Relaxed structures: Ag2CdHgAs2S6

In Ag2CdHgAs2S6, every Cd atom was replaced by Mg, Cu or Zn. Each began in the structure of Ag2CdHgAs2S6, and the atoms and the lattice relaxed within its symmetry.

Ag2CdHgAs2S6 (P1), relaxed in LDA (CP2K):
12
Lattice="3.3062 -5.5469 -0.0056 3.3054 5.5461 -0.0643 -3.2185 -0.0367 6.7733" pbc="T T T"
Ag 2.538 5.266 1.667
As 2.49 1.641 1.827
Hg 2.582 -2.052 1.966
S 1.192 -4.146 2.946
S 1.446 -0.071 2.885
S 1.567 3.259 3.199
Ag 0.938 -5.34 5.098
As 0.855 -1.694 5.206
Cd 0.979 2.063 5.371
S -0.155 0.035 6.25
S -0.429 4.082 6.266
S -0.052 -3.317 6.605

Ag2MgHgAs2S6 (P1), relaxed in PBEsol (VASP):
12
Lattice="3.3223 -5.574 0.0558 3.3119 5.5666 -0.1279 -3.2315 -0.1124 6.8238" pbc="T T T"
Ag 2.538 5.232 1.608
As 2.53 1.618 1.863
Hg 2.591 -2.117 2.003
S 1.458 -0.098 2.909
S 1.216 -4.219 3.062
S 1.555 3.224 3.229
As 0.842 -1.746 5.25
Ag 0.953 -5.447 5.263
Mg 0.969 2.048 5.331
S -0.432 3.955 6.247
S -0.09 0.043 6.266
S -0.143 -3.36 6.615

Ag2MgHgAs2S6 (P1), relaxed in LDA (CP2K):
12
Lattice="3.2758 -5.496 0.022 3.3115 5.5164 -0.1559 -3.2744 -0.1216 6.6597" pbc="T T T"
Ag 2.545 5.255 1.5
As 2.462 1.683 1.741
Hg 2.512 -2.03 1.938
S 1.409 0.003 2.869
S 1.155 -4.102 2.957
S 1.536 3.316 3.118
As 0.753 -1.782 5.086
Ag -2.388 0.061 5.069
Mg 0.944 1.899 5.089
S -0.451 3.836 6.064
S -0.154 -0.017 6.174
S -0.193 -3.401 6.461

Ag2CuHgAs2S6 (P1), relaxed in PBEsol (VASP):
12
Lattice="3.2442 -5.5327 -0.0556 3.2075 5.5084 -0.1382 -3.2758 -0.0423 6.8109" pbc="T T T"
Ag 5.371 -0.182 1.24
Hg 2.541 -2.035 1.874
As 2.307 1.638 1.874
S 1.164 -0.17 2.686
S 1.111 -4.196 3.039
S 1.372 3.092 3.393
As 0.788 -1.687 5.102
Ag -2.334 0.221 5.32
Cu 0.9 2.093 5.399
S 0.047 0.178 6.225
S -0.405 3.869 6.206
S -0.239 -3.268 6.501

Ag2CuHgAs2S6 (P1), relaxed in LDA (CP2K):
12
Lattice="3.2355 -5.4766 -0.0851 3.18 5.4406 -0.1569 -3.3119 -0.0297 6.682" pbc="T T T"
Ag 5.315 -0.217 1.221
Hg 2.498 -1.967 1.766
As 2.275 1.651 1.778
S 1.154 -0.135 2.657
S 1.104 -4.088 2.979
S 1.348 3.124 3.29
As 0.731 -1.695 4.953
Ag -2.371 0.173 5.208
Cu 0.841 2.061 5.243
S -0.005 0.166 6.093
S -0.458 3.786 6.093
S -0.28 -3.28 6.358

Ag2ZnHgAs2S6 (P1), relaxed in PBEsol (VASP):
12
Lattice="3.3032 -5.54 0.0408 3.273 5.522 -0.0468 -3.1344 -0.0459 6.8858" pbc="T T T"
Ag 2.49 5.134 1.662
As 2.527 1.576 1.96
Hg 2.655 -2.205 2.077
S 1.448 -0.195 2.864
S 1.236 -4.26 3.07
S 1.534 3.088 3.413
As 0.917 -1.597 5.272
Ag 1.009 -5.241 5.369
Zn 1.02 2.204 5.541
S 0.035 0.238 6.269
S -0.361 4.003 6.34
S -0.141 -3.185 6.638

Ag2ZnHgAs2S6 (P1), relaxed in LDA (CP2K):
12
Lattice="3.2792 -5.4912 0.0258 3.2409 5.4682 -0.0557 -3.1348 -0.0398 6.7775" pbc="T T T"
Ag 2.451 5.08 1.64
As 2.484 1.581 1.895
Hg 2.627 -2.153 2.017
S 1.423 -0.177 2.83
S 1.223 -4.188 3.007
S 1.511 3.094 3.354
As 0.876 -1.599 5.153
Ag 0.993 -5.207 5.266
Zn 0.985 2.167 5.442
S 0.013 0.223 6.185
S -0.379 3.947 6.229
S -0.158 -3.191 6.525

Ag2ZnHgAs2S6 (P1), held on the lattice of Ag2CdHgAs2S6, relaxed in r2SCAN (VASP):
12
Lattice="3.3467 -5.6833 0.023 3.3454 5.6824 -0.0031 -3.162 -0.0157 7.1316" pbc="T T T"
Ag 2.539 5.296 1.745
As 2.578 1.578 2.127
Hg 2.678 -2.311 2.151
S 1.498 -0.238 2.91
S 1.228 -4.395 3.16
S 1.537 3.081 3.54
As 0.989 -1.545 5.546
Ag 1.041 -5.298 5.579
Zn 1.087 2.35 5.753
S 0.116 0.33 6.455
S -0.323 4.163 6.599
S -0.142 -3.131 6.86

Ag2ZnHgAs2S6 (P1), held on the lattice of Ag2CdHgAs2S6, relaxed in PBEsol (VASP):
12
Lattice="3.3332 -5.6096 0.0101 3.3254 5.6048 -0.0353 -3.1935 -0.0263 6.9085" pbc="T T T"
Ag 2.523 5.182 1.722
As 2.555 1.567 1.95
Hg 2.652 -2.287 2.089
S 1.477 -0.223 2.832
S 1.22 -4.337 3.054
S 1.544 3.098 3.385
As 0.921 -1.548 5.28
Ag 0.987 -5.239 5.421
Zn 1.03 2.304 5.553
S 0.037 0.309 6.252
S -0.372 4.106 6.371
S -0.17 -3.152 6.623

Ag2ZnHgAs2S6 (P1), held on the lattice of Ag2CdHgAs2S6, relaxed in LDA (CP2K):
12
Lattice="3.3062 -5.5467 -0.0054 3.3051 5.5457 -0.0644 -3.2183 -0.0368 6.7726" pbc="T T T"
Ag 2.489 5.132 1.676
As 2.506 1.579 1.858
Hg 2.613 -2.222 2.012
S 1.447 -0.194 2.786
S 1.192 -4.249 2.982
S 1.518 3.109 3.302
As 0.862 -1.566 5.124
Ag 0.95 -5.229 5.29
Zn 0.984 2.242 5.417
S -0.002 0.275 6.134
S -0.402 4.023 6.221
S -0.204 -3.175 6.478
